Crystal record: Y2SbTe (R3m)

The starting structure is a calculated one from the Alexandria database (agm005107405).

We optimised the atoms and lattice with plane-wave r2SCAN in our DFT code, keeping the symmetry. For comparison we relaxed it with the hybrid HSE06 (our DFT code).

Computing times, on virtual CPUs of a shared AMD EPYC server
Method | k-points | One run
r2SCAN (our DFT code) | 10×10×10 | 79 s on 1 CPU
rSCAN (VASP) | 10×10×10 | not given
mBEEF (VASP) | 10×10×10 | not given
HSE06 (our DFT code) | 8×8×8 | 44 s on 6 CPUs
One run is the wall time to compute the 4-atom cell from scratch, at fixed geometry with those k-points, plus any analysis of its bands, orbitals and charges, which differs between methods.

The plasma energy is the unscreened one, from the bands' slopes on the Fermi surface, which was sampled on a fine grid of its own, and not on the k-mesh. It is not the plasmon's energy, which is shifted by transitions between bands. Among metals that have been measured, Drude fits to optical data mostly come within 10% of such values for simple and noble metals. They are up to about 40% lower for transition metals and their compounds, and lower still for strongly correlated ones. The mean over directions is a root mean square, and can be far from the value in any one direction: here the values in the basal plane and along c differ by a factor of up to 2.0. The resistivity is only the part that phonons cause in a perfect, ordered crystal, by the Boltzmann equation with harmonic phonons and no thermal expansion. In tests, half of 74 compounds measured 1.1 to 2 times r2SCAN's value, or 1.2 to 2.1 times PBEsol's, in part from their defects. A quarter measured more, carbides often several times as much, and a few about a third less than was computed. The mean over directions is the inverse of the mean conductivity, and is near a polycrystal's value. HSE06 tends to make a metal's bands too wide and its moments too large, so a GGA is often nearer to measurement.

Trigonal, R3m (No. 160, hexagonal axes), with a = 4.291 Å, c = 22.615 Å
Y 3a (0, 0, 0.0003), 3a (0, 0, 0.8214)
Sb 3a (0, 0, 0.4126)
Te 3a (0, 0, 0.2429)

Method | Formation energy (eV/atom) | Volume per atom (Å³) | Resistivity from phonons at 300 K (mean over directions), in μΩ cm | Drude plasma energy (mean over directions), in eV
r2SCAN | −1.471 | 30.06 | 63.1 | 2.88
HSE06 | −1.465 | 29.76 | n/a | n/a

It has no band gap in r2SCAN, and the states at the Fermi level are mainly Y d. It has none in HSE06 either.

At 0 K, r2SCAN finds no imaginary vibration in a supercell of 256 atoms.